Relaxed structures: YPt2Ge2

One point defect at a time was put into YPt2Ge2: Ge vacancy (5-fold site); Pt vacancy (4-fold site); C interstitial. The perfect cell has 30 atoms. Its lattice was held, and the atoms relaxed.

A neutral Ge vacancy (5-fold site) in YPt2Ge2 (P4/nmm), 30-atom cell, relaxed in PBEsol:
{"group": "Cmm2", "cell": {"a": 5.967, "b": 17.901, "c": 10.185}, "sites": [["Ge", "2b", 0, 0.5, 0.1232], ["Ge", "4c", 0.25, 0.25, 0.4913], ["Ge", "4e", 0, 0.1632, 0.128], ["Ge", "4e", 0, 0.3341, 0.8678], ["Ge", "8f", 0.2342, 0.0762, 0.5148], ["Pt", "2a", 0, 0, 0.7417], ["Pt", "2b", 0, 0.5, 0.3637], ["Pt", "4c", 0.25, 0.25, 0.0033], ["Pt", "4e", 0, 0.1607, 0.3678], ["Pt", "4e", 0, 0.3338, 0.6263], ["Pt", "8f", 0.2329, 0.0761, 0.9771], ["Y", "2a", 0, 0, 0.2388], ["Y", "2b", 0, 0.5, 0.7521], ["Y", "4e", 0, 0.1698, 0.7511], ["Y", "4e", 0, 0.3327, 0.2379]]}

A neutral Pt vacancy (4-fold site) in YPt2Ge2 (P4/nmm), 30-atom cell, relaxed in PBEsol:
{"group": "C222", "cell": {"a": 5.967, "b": 17.901, "c": 10.185}, "sites": [["Ge", "2c", 0, 0.5, 0.5], ["Ge", "2d", 0, 0, 0.5], ["Ge", "4h", 0, 0.1651, 0.5], ["Ge", "4h", 0, 0.3346, 0.5], ["Ge", "4k", 0.25, 0.25, 0.1352], ["Ge", "8l", 0.2225, 0.0768, 0.8762], ["Pt", "2b", 0, 0.5, 0], ["Pt", "4g", 0, 0.1717, 0], ["Pt", "4g", 0, 0.3395, 0], ["Pt", "4k", 0.25, 0.25, 0.3716], ["Pt", "8l", 0.2486, 0.417, 0.6361], ["Y", "4k", 0.25, 0.25, 0.7547], ["Y", "8l", 0.2424, 0.4165, 0.2442]]}

A neutral C interstitial in YPt2Ge2 (P4/nmm), 30-atom cell, relaxed in PBEsol:
31
Lattice="4.2193 4.2193 0 -8.4386 4.2193 0 0 0 10.1846" pbc="T T T"
Pt 0.064 4.133 0.002
Ge -6.397 4.073 1.165
Ge 2.081 4.326 1.299
Ge -2.091 4.186 1.433
Y -4.181 6.342 2.409
Y -0.03 2.102 2.526
Y -0.012 6.323 2.556
C -6.291 6.301 3.401
Pt -6.304 4.163 3.599
Pt 2.127 4.242 3.695
Pt -2.153 4.23 3.836
Ge -2.141 2.072 5.049
Ge -2.133 6.386 5.047
Ge -8.405 4.203 5.09
Ge 0.012 4.211 5.073
Ge -4.279 4.258 5.121
Ge -6.304 6.337 5.331
Pt -0.057 2.1 6.383
Pt -0.027 6.331 6.356
Pt -4.164 6.351 6.506
Y -2.116 4.227 7.572
Y -6.302 4.205 7.72
Y 2.106 4.265 7.66
Ge 0.025 6.306 8.746
Ge -0.05 2.152 8.762
Ge -4.109 6.43 8.91
Pt -2.199 2.246 10.13
Pt -1.956 6.121 10.134
Pt -6.301 6.31 10.117
Pt -0.113 0.154 10.158
Pt -4.247 4.264 10.168
